Relaxed structures: Ti3AlN4

One point defect at a time was put into Ti3AlN4: N vacancy; Al vacancy; Ti-on-Al antisite. The perfect cell has 32 atoms. Its lattice was held, and the atoms relaxed.

Ti3AlN4 (P-43m), relaxed in r2SCAN (VASP):
{"group": "P-43m", "cell": {"a": 4.54}, "sites": [["Al", "1a", 0, 0, 0], ["N", "4e", 0.243, 0.243, 0.243], ["Ti", "3c", 0, 0.5, 0.5]]}

A neutral N vacancy in Ti3AlN4 (P-43m), 32-atom cell, relaxed in r2SCAN (VASP):
{"group": "R3m", "cell": {"a": 12.841, "c": 7.863}, "sites": [["Al", "3a", 0, 0, 0.0154], ["Al", "9b", 0.0033, 0.5017, 0.9989], ["N", "9b", 0.081, 0.1619, 0.9078], ["N", "9b", 0.167, 0.334, 0.5748], ["N", "9b", 0.1733, 0.0867, 0.5883], ["N", "18c", 0.0035, 0.2547, 0.2554], ["Ti", "9b", 0.0836, 0.1673, 0.6563], ["Ti", "9b", 0.1718, 0.0859, 0.3341], ["Ti", "18c", 0.0897, 0.4224, 0.6712]]}

A neutral N vacancy in Ti3AlN4 (P-43m), 32-atom cell, relaxed in PBEsol (Quantum ESPRESSO):
{"group": "R3m", "cell": {"a": 12.778, "c": 7.825}, "sites": [["Al", "3a", 0, 0, 0.018], ["Al", "9b", 0.0022, 0.5011, 0.9985], ["N", "9b", 0.0812, 0.1624, 0.9105], ["N", "9b", 0.1671, 0.3341, 0.576], ["N", "9b", 0.1712, 0.0856, 0.5861], ["N", "18c", 0.0027, 0.2531, 0.254], ["Ti", "9b", 0.0838, 0.1676, 0.6603], ["Ti", "9b", 0.1719, 0.0859, 0.3346], ["Ti", "18c", 0.088, 0.4208, 0.6693]]}

A neutral Al vacancy in Ti3AlN4 (P-43m), 32-atom cell, relaxed in r2SCAN (VASP):
{"group": "I-43m", "cell": {"a": 9.08}, "sites": [["Al", "6b", 0, 0, 0.5], ["N", "8c", 0.1409, 0.1409, 0.8591], ["N", "24g", 0.1186, 0.1186, 0.3758], ["Ti", "24g", 0.0045, 0.2523, 0.7477]]}

A neutral Al vacancy in Ti3AlN4 (P-43m), 32-atom cell, relaxed in PBEsol (Quantum ESPRESSO):
{"group": "I-43m", "cell": {"a": 9.035}, "sites": [["Al", "6b", 0, 0, 0.5], ["N", "8c", 0.1403, 0.1403, 0.8597], ["N", "24g", 0.1195, 0.1195, 0.3753], ["Ti", "24g", 0.0042, 0.2519, 0.7481]]}

A neutral Ti-on-Al antisite in Ti3AlN4 (P-43m), 32-atom cell, relaxed in r2SCAN (VASP):
{"group": "I-43m", "cell": {"a": 9.08}, "sites": [["Al", "6b", 0, 0, 0.5], ["N", "8c", 0.1291, 0.1291, 0.8709], ["N", "24g", 0.1186, 0.3783, 0.6217], ["Ti", "2a", 0, 0, 0], ["Ti", "24g", 0.0044, 0.2492, 0.2492]]}

A neutral Ti-on-Al antisite in Ti3AlN4 (P-43m), 32-atom cell, relaxed in PBEsol (Quantum ESPRESSO):
{"group": "I-43m", "cell": {"a": 9.035}, "sites": [["Al", "6b", 0, 0, 0.5], ["N", "8c", 0.128, 0.128, 0.872], ["N", "24g", 0.1203, 0.3777, 0.6223], ["Ti", "2a", 0, 0, 0], ["Ti", "24g", 0.003, 0.2496, 0.2496]]}
